Relaxed structures: InAl2AsSb2

Films of InAl2AsSb2 with (11-20) faces were cut to different thicknesses. Each has the bulk's composition, and bare surfaces. Indices refer to the conventional cell of the ordered crystal (P3m1). The in-plane lattice was held at the bulk's, and all atoms relaxed.

The (11-20) surface of InAl2AsSb2 (P3m1), 4.4 Å film, relaxed in PBE (VASP):
12
Lattice="10.8037 0 0 0 7.5888 0 0 0 15.1864" pbc="T T F"
Sb 1.138 6.101 5.977
Sb 4.654 1.133 6.206
As 8.137 3.549 6.516
Al 3.489 6.521 7.227
Al 7.063 1.485 7.354
In 10.632 3.978 7.36
In 10.632 0.183 7.827
Al 7.063 5.28 7.833
Al 3.489 2.726 7.959
As 8.137 7.343 8.671
Sb 4.654 4.927 8.981
Sb 1.138 2.307 9.209

The (11-20) surface of InAl2AsSb2 (P3m1), 6.6 Å film, relaxed in PBE (VASP):
18
Lattice="10.8037 0 0 0 7.5888 0 0 0 17.3727" pbc="T T F"
Sb 0.926 6.449 6.029
Sb 4.602 1.294 6.217
As 7.94 3.726 6.487
In 10.578 3.982 6.821
Al 3.468 6.551 6.912
Al 7.124 1.465 7.116
Al 3.899 2.242 8.686
Sb 1.173 2.342 8.686
Al 7.37 4.827 8.686
Sb 4.624 4.883 8.686
In 0.07 7.303 8.686
As 8.122 7.358 8.686
Al 7.124 1.465 10.256
Al 3.468 6.551 10.46
In 10.578 3.982 10.552
As 7.94 3.726 10.886
Sb 4.602 1.294 11.156
Sb 0.926 6.449 11.343

The (11-20) surface of InAl2AsSb2 (P3m1), 8.7 Å film, relaxed in PBE (VASP):
24
Lattice="10.8037 0 0 0 7.5888 0 0 0 19.5591" pbc="T T F"
Sb 0.979 6.403 5.887
Sb 4.592 1.302 6.198
As 7.92 3.738 6.567
In 10.543 4.068 6.917
Al 3.449 6.593 6.982
Al 7.047 1.516 7.281
In 10.801 7.421 8.403
Al 3.76 2.374 8.537
Sb 4.619 4.944 8.748
Al 7.35 4.92 8.681
Sb 1.071 2.421 8.76
As 8.094 7.421 8.771
Sb 4.619 1.15 10.811
As 8.094 3.627 10.788
Sb 1.071 6.216 10.799
Al 7.35 1.126 10.878
Al 3.76 6.168 11.022
In 10.801 3.627 11.156
Al 7.047 5.31 12.279
In 10.543 0.274 12.642
Al 3.449 2.798 12.577
As 7.92 7.532 12.992
Sb 4.592 5.097 13.361
Sb 0.979 2.609 13.672
